Rb2KInIBr3 (Pm)

This crystal was derived from Rb2TlInBr4 (P2/m) by replacing Tl by K, then replacing 25% of the Br by I in an ordered pattern.

Our DFT code relaxed the cell in HSE06, with our DFT code's soft PAW datasets, plane waves to 420 eV, Gaussian smearing of 0.02 eV. A copy was also relaxed with r2SCAN (our DFT code) and the machine-learned potential PET-OMat-S.

Computing times, on virtual CPUs of a shared Intel Xeon server
Method | k-points | One run
HSE06 (our DFT code) | 3×5×3 | 2 min on 2 CPUs
r2SCAN (our DFT code) | 3×5×3 | 1.7 min on 1 CPU
mTASK (VASP) | 3×5×3 | not given
PET-OMat-S | n/a | under 1 s on 1 CPU
One run is the wall time to compute the 8-atom cell from scratch, at fixed geometry with those k-points, plus any analysis of its bands, orbitals and charges, which differs between methods.

Spin-orbit coupling is left out of the properties listed below, though the crystal holds I. The formation energy's elemental references include the Br2 molecule and the I2 molecule.

Property | Method and value
Band gap (eV) | HSE06 gives 3.90, r2SCAN gives 3.42
Formation energy (eV/atom) | HSE06 gives −1.570, r2SCAN gives −1.693, PET-OMat-S gives −1.530
Volume per atom (Å³) | HSE06 gives 41.97, r2SCAN gives 40.97, PET-OMat-S gives 42.58
Harmonic-mean electron mass (m_e) | r2SCAN gives 0.613

In HSE06 the gap is indirect. mTASK in the program VASP disagrees on the harmonic-mean electron mass, giving 1.028 m_e.

At 0 K, HSE06 finds no imaginary vibration at the zone centre, though PBEsol in our DFT code finds a vibration that is very soft or unstable. Its HSE06 energy of mixing from Rb2KInBr4 and Rb2KInI4 in the P2/m structure is +7 meV/atom.

{"space_group": "Pm (No. 6)", "abc_angstrom": [8.509, 4.905, 8.53], "angles": [90, 109.42, 90], "sites": [["I", "1a", 0.2647, 0, 0.7499], ["Br", "1a", 0.7415, 0, 0.2404], ["Br", "1b", 0.2589, 0.5, 0.2543], ["Br", "1b", 0.7407, 0.5, 0.7505], ["Rb", "1a", 0.9965, 0, 0.0041], ["Rb", "1b", 0.9833, 0.5, 0.4875], ["In", "1a", 0.5023, 0, 0.4985], ["K", "1b", 0.5121, 0.5, 0.0149]]}